Relaxed structures: CaPb2SnTe4

In CaPb2SnTe4, one Sn atom in 4 was replaced by Al, Ga or In. All runs used one cell of 32 atoms, in which the atoms and the lattice relaxed.

CaPb2SnTe4 (P2/m), relaxed in optB88-vdW (CP2K):
{"group": "P2/m", "cell": {"a": 8.016, "b": 4.62, "c": 8.02, "beta": 109.38}, "sites": [["Ca", "1a", 0, 0, 0], ["Pb", "1f", 0, 0.5, 0.5], ["Pb", "1g", 0.5, 0, 0.5], ["Sn", "1e", 0.5, 0.5, 0], ["Te", "2m", 0.2494, 0, 0.7586], ["Te", "2n", 0.2435, 0.5, 0.2395]]}

Al substituting for Sn in CaPb2SnTe4 (P2/m), 1 in 4, relaxed in r2SCAN (our DFT code):
{"group": "C2/m", "cell": {"a": 15.785, "b": 18.133, "c": 9.138, "beta": 125.34}, "sites": [["Al", "2a", 0, 0, 0], ["Ca", "8j", 0.2499, 0.1248, 0.0011], ["Pb", "2c", 0, 0, 0.5], ["Pb", "2d", 0, 0.5, 0.5], ["Pb", "4h", 0, 0.2463, 0.5], ["Pb", "8j", 0.2496, 0.1246, 0.4985], ["Sn", "2b", 0, 0.5, 0], ["Sn", "4g", 0, 0.2475, 0], ["Te", "4i", 0.2345, 0, 0.2304], ["Te", "4i", 0.2469, 0.5, 0.2411], ["Te", "8j", 0.0021, 0.1177, 0.7706], ["Te", "8j", 0.0033, 0.3735, 0.756], ["Te", "8j", 0.2474, 0.2505, 0.2414]]}

Al substituting for Sn in CaPb2SnTe4 (P2/m), 1 in 4, relaxed in PBEsol (our DFT code):
{"group": "C2/m", "cell": {"a": 15.571, "b": 17.876, "c": 9.018, "beta": 125.33}, "sites": [["Al", "2d", 0, 0.5, 0.5], ["Ca", "8j", 0.25, 0.3752, 0.9988], ["Pb", "2a", 0, 0, 0], ["Pb", "2b", 0, 0.5, 0], ["Pb", "4g", 0, 0.2553, 0], ["Pb", "8j", 0.2499, 0.3753, 0.501], ["Sn", "2c", 0, 0, 0.5], ["Sn", "4h", 0, 0.2518, 0.5], ["Te", "4i", 0.2337, 0.5, 0.7378], ["Te", "4i", 0.2468, 0, 0.7524], ["Te", "8j", 0.0021, 0.3826, 0.7329], ["Te", "8j", 0.0032, 0.1268, 0.7503], ["Te", "8j", 0.2472, 0.2494, 0.7532]]}

Al substituting for Sn in CaPb2SnTe4 (P2/m), 1 in 4, relaxed in optB88-vdW (CP2K):
{"group": "C2/m", "cell": {"a": 15.948, "b": 18.343, "c": 9.24, "beta": 125.27}, "sites": [["Al", "2a", 0, 0, 0], ["Ca", "8j", 0.2498, 0.1247, 0.0013], ["Pb", "2c", 0, 0, 0.5], ["Pb", "2d", 0, 0.5, 0.5], ["Pb", "4h", 0, 0.2451, 0.5], ["Pb", "8j", 0.2499, 0.1247, 0.4988], ["Sn", "2b", 0, 0.5, 0], ["Sn", "4g", 0, 0.2485, 0], ["Te", "4i", 0.235, 0, 0.2287], ["Te", "4i", 0.2477, 0.5, 0.2389], ["Te", "8j", 0.0034, 0.1174, 0.7713], ["Te", "8j", 0.005, 0.3734, 0.756], ["Te", "8j", 0.2483, 0.2507, 0.239]]}

Ga substituting for Sn in CaPb2SnTe4 (P2/m), 1 in 4, relaxed in r2SCAN (our DFT code):
{"group": "C2/m", "cell": {"a": 15.806, "b": 18.146, "c": 9.139, "beta": 125.3}, "sites": [["Ca", "8j", 0.2499, 0.1247, 0.0009], ["Ga", "2a", 0, 0, 0], ["Pb", "2c", 0, 0, 0.5], ["Pb", "2d", 0, 0.5, 0.5], ["Pb", "4h", 0, 0.2458, 0.5], ["Pb", "8j", 0.2495, 0.1242, 0.4973], ["Sn", "2b", 0, 0.5, 0], ["Sn", "4g", 0, 0.2486, 0], ["Te", "4i", 0.2434, 0, 0.2384], ["Te", "4i", 0.2469, 0.5, 0.2413], ["Te", "8j", 0.0023, 0.123, 0.7615], ["Te", "8j", 0.0028, 0.3741, 0.7584], ["Te", "8j", 0.2463, 0.2504, 0.2406]]}

Ga substituting for Sn in CaPb2SnTe4 (P2/m), 1 in 4, relaxed in PBEsol (our DFT code):
{"group": "C2/m", "cell": {"a": 15.586, "b": 17.902, "c": 9.014, "beta": 125.29}, "sites": [["Ca", "8j", 0.2499, 0.3752, 0.9988], ["Ga", "2d", 0, 0.5, 0.5], ["Pb", "2a", 0, 0, 0], ["Pb", "2b", 0, 0.5, 0], ["Pb", "4g", 0, 0.2546, 0], ["Pb", "8j", 0.2495, 0.3758, 0.5017], ["Sn", "2c", 0, 0, 0.5], ["Sn", "4h", 0, 0.2513, 0.5], ["Te", "4i", 0.242, 0.5, 0.7473], ["Te", "4i", 0.2467, 0, 0.7522], ["Te", "8j", 0.0023, 0.378, 0.7413], ["Te", "8j", 0.0027, 0.126, 0.7473], ["Te", "8j", 0.2463, 0.2494, 0.7517]]}

Ga substituting for Sn in CaPb2SnTe4 (P2/m), 1 in 4, relaxed in optB88-vdW (CP2K):
{"group": "C2/m", "cell": {"a": 15.979, "b": 18.374, "c": 9.242, "beta": 125.26}, "sites": [["Ca", "8j", 0.2499, 0.1248, 0.0009], ["Ga", "2a", 0, 0, 0], ["Pb", "2c", 0, 0, 0.5], ["Pb", "2d", 0, 0.5, 0.5], ["Pb", "4h", 0, 0.2451, 0.5], ["Pb", "8j", 0.2496, 0.1242, 0.4972], ["Sn", "2b", 0, 0.5, 0], ["Sn", "4g", 0, 0.2492, 0], ["Te", "4i", 0.2442, 0, 0.2362], ["Te", "4i", 0.2477, 0.5, 0.2392], ["Te", "8j", 0.0038, 0.1228, 0.7621], ["Te", "8j", 0.0044, 0.3743, 0.7583], ["Te", "8j", 0.2473, 0.2504, 0.2387]]}

In substituting for Sn in CaPb2SnTe4 (P2/m), 1 in 4, relaxed in r2SCAN (our DFT code):
{"group": "C2/m", "cell": {"a": 15.84, "b": 18.217, "c": 9.168, "beta": 125.37}, "sites": [["Ca", "8j", 0.25, 0.375, 0.9999], ["In", "2d", 0, 0.5, 0.5], ["Pb", "2a", 0, 0, 0], ["Pb", "2b", 0, 0.5, 0], ["Pb", "4g", 0, 0.2512, 0], ["Pb", "8j", 0.2498, 0.1252, 0.5004], ["Sn", "2c", 0, 0, 0.5], ["Sn", "4h", 0, 0.2506, 0.5], ["Te", "4i", 0.2454, 0.5, 0.7497], ["Te", "4i", 0.2471, 0, 0.7529], ["Te", "8j", 0.0022, 0.376, 0.7458], ["Te", "8j", 0.0031, 0.1253, 0.7476], ["Te", "8j", 0.2471, 0.25, 0.7528]]}

In substituting for Sn in CaPb2SnTe4 (P2/m), 1 in 4, relaxed in PBEsol (our DFT code):
{"group": "C2/m", "cell": {"a": 15.625, "b": 17.959, "c": 9.052, "beta": 125.33}, "sites": [["Ca", "8j", 0.2499, 0.375, 0.9998], ["In", "2d", 0, 0.5, 0.5], ["Pb", "2a", 0, 0, 0], ["Pb", "2b", 0, 0.5, 0], ["Pb", "4g", 0, 0.2512, 0], ["Pb", "8j", 0.2496, 0.1252, 0.5002], ["Sn", "2c", 0, 0, 0.5], ["Sn", "4h", 0, 0.2507, 0.5], ["Te", "4i", 0.2454, 0.5, 0.7496], ["Te", "4i", 0.2469, 0, 0.7526], ["Te", "8j", 0.0021, 0.376, 0.7454], ["Te", "8j", 0.0031, 0.1253, 0.7473], ["Te", "8j", 0.2469, 0.25, 0.7526]]}

In substituting for Sn in CaPb2SnTe4 (P2/m), 1 in 4, relaxed in optB88-vdW (CP2K):
{"group": "C2/m", "cell": {"a": 16.014, "b": 18.431, "c": 9.272, "beta": 125.33}, "sites": [["Ca", "8j", 0.2499, 0.125, 0.0001], ["In", "2a", 0, 0, 0], ["Pb", "2c", 0, 0, 0.5], ["Pb", "2d", 0, 0.5, 0.5], ["Pb", "4h", 0, 0.2482, 0.5], ["Pb", "8j", 0.2497, 0.3748, 0.4991], ["Sn", "2b", 0, 0.5, 0], ["Sn", "4g", 0, 0.2496, 0], ["Te", "4i", 0.2457, 0, 0.2385], ["Te", "4i", 0.2479, 0.5, 0.239], ["Te", "8j", 0.0037, 0.1237, 0.7593], ["Te", "8j", 0.0048, 0.3747, 0.7585], ["Te", "8j", 0.2479, 0.25, 0.2391]]}
